Relaxed structures: PtGe

Biaxial strain was applied to PtGe in the (001) plane. Positive strain is tensile. The atoms and the rest of the lattice relaxed, so that the only stress is the imposed one.

PtGe (Pnma), +0.75% biaxial strain in the (001) plane, relaxed in LDA (GPAW):
{"group": "Pnma", "cell": {"a": 5.743, "b": 3.697, "c": 6.0}, "sites": [["Ge", "4c", 0.1857, 0.25, 0.4107], ["Pt", "4c", 0.0002, 0.25, 0.8083]]}

PtGe (Pnma), +1.5% biaxial strain in the (001) plane, relaxed in LDA (GPAW):
{"group": "Pnma", "cell": {"a": 5.785, "b": 3.725, "c": 5.949}, "sites": [["Ge", "4c", 0.1856, 0.25, 0.4093], ["Pt", "4c", 0.0002, 0.75, 0.1915]]}

PtGe (Pnma), +2.25% biaxial strain in the (001) plane, relaxed in LDA (GPAW):
{"group": "Pnma", "cell": {"a": 5.828, "b": 3.752, "c": 5.9}, "sites": [["Ge", "4c", 0.1856, 0.25, 0.4079], ["Pt", "4c", 0.001, 0.75, 0.1915]]}

PtGe (Pnma), +2.25% biaxial strain in the (001) plane, other dimensions held, relaxed in LDA (GPAW):
{"group": "Pnma", "cell": {"a": 5.828, "b": 3.752, "c": 6.049}, "sites": [["Ge", "4c", 0.1876, 0.25, 0.41], ["Pt", "4c", 0.004, 0.75, 0.1931]]}
